Crystal record: Y6Rh2AlIn5Ge4 (Amm2)

This crystal was modelled from Y3RhAl3Ge2 (P-62m) by replacing 83.3% of the Al by In in an ordered pattern.

Structure relaxed by r2SCAN in our DFT code. Also run on that structure: the hybrid HSE06 (our DFT code). Relaxed separately: PBEsol (our DFT code) and the machine-learned potential PET-OMAD-S.

Computing times, on virtual CPUs of a shared Intel Xeon server
Method | k-points | One run
r2SCAN (our DFT code) | 5×5×4 | 4.7 min on 2 CPUs
r2SCAN (VASP) | 5×5×4 | not given
PBEsol (our DFT code) | 5×5×4 | 3.5 min on 2 CPUs
HSE06 (our DFT code) | 5×5×4 | 3.6 min on 12 CPUs
PET-OMAD-S | n/a | under 1 s on 1 CPU
One run is the wall time to compute the 18-atom cell from scratch, at fixed geometry with those k-points, plus any analysis of its bands, orbitals and charges, which differs between methods.

HSE06 tends to make a metal's bands too wide and its moments too large, so a GGA is often nearer to measurement. The density of states is a broadened average over interpolated bands, and can be 20% or more from the value at the Fermi level itself.

Orthorhombic, Amm2 (No. 38), with a = 8.589 Å, b = 12.557 Å, c = 7.183 Å
In 2a (0, 0, 0.753), 4d (0, 0.1198, 0.120), 4e (1/2, 0.1221, 0.119)
Al 2b (1/2, 0, 0.772)
Ge 4d (0, 0.1679, 0.498), 4e (1/2, 0.3403, 0.009)
Y 4c (0.252, 0, 0.409), 8f (0.252, 0.2966, 0.297)
Rh 4c (0.255, 0, 0.988)

Property | r2SCAN | HSE06 | PBEsol | PET-OMAD-S
Formation energy (eV/atom) | −0.867 | n/a | −0.810 | −0.803
Volume per atom (Å³) | 21.52 | n/a | 20.92 | 21.02
Bulk modulus (GPa) | n/a | n/a | n/a | 84
Density of states within 0.4 eV of E_F (states/eV per atom) | 0.32 | 0.26 | 0.34 | n/a

It has no band gap in r2SCAN. It has none in HSE06 either.

At 0 K, PET-OMAD-S finds no imaginary vibration at the zone centre.